Relaxed structures: InI

The outermost plane of In on both faces of a (010) film of InI was replaced by Na, K or Tl. The film has 8 atoms in its cell. They relaxed, at the in-plane lattice that an earlier step gave it.

A (010) film of InI, about 12 Å thick, relaxed in PBEsol (VASP):
8
Lattice="4.6899 0 0 0 4.7436 0 0 0 23.0216" pbc="T T F"
In 1.172 2.372 6.573
I 3.517 0 7.07
I 1.172 2.372 9.741
In 3.517 0 10.285
In 1.172 0 12.737
I 3.517 2.372 13.28
I 1.172 0 15.951
In 3.517 2.372 16.448

A (010) film of InI, about 12 Å thick, with Na for the outermost In, relaxed in PBEsol (VASP):
8
Lattice="4.6899 0 0 0 4.7436 0 0 0 22.8764" pbc="T T F"
I 3.517 0 6.725
Na 1.172 2.372 6.723
I 1.172 2.372 9.724
In 3.517 0 10.102
In 1.172 0 12.775
I 3.517 2.372 13.153
I 1.172 0 16.151
Na 3.517 2.372 16.154

A (010) film of InI, about 12 Å thick, with K for the outermost In, relaxed in PBEsol (VASP):
8
Lattice="4.6899 0 0 0 4.7436 0 0 0 22.8764" pbc="T T F"
K 1.172 2.372 6.394
I 3.517 0 6.658
I 1.172 2.372 9.721
In 3.517 0 10.118
In 1.172 0 12.758
I 3.517 2.372 13.155
I 1.172 0 16.218
K 3.517 2.372 16.483

A (010) film of InI, about 12 Å thick, with Tl for the outermost In, relaxed in PBEsol (VASP):
8
Lattice="4.6899 0 0 0 4.7436 0 0 0 22.8764" pbc="T T F"
Tl 1.172 2.372 6.445
I 3.517 0 6.972
I 1.172 2.372 9.671
In 3.517 0 10.211
In 1.172 0 12.666
I 3.517 2.372 13.205
I 1.172 0 15.905
Tl 3.517 2.372 16.432
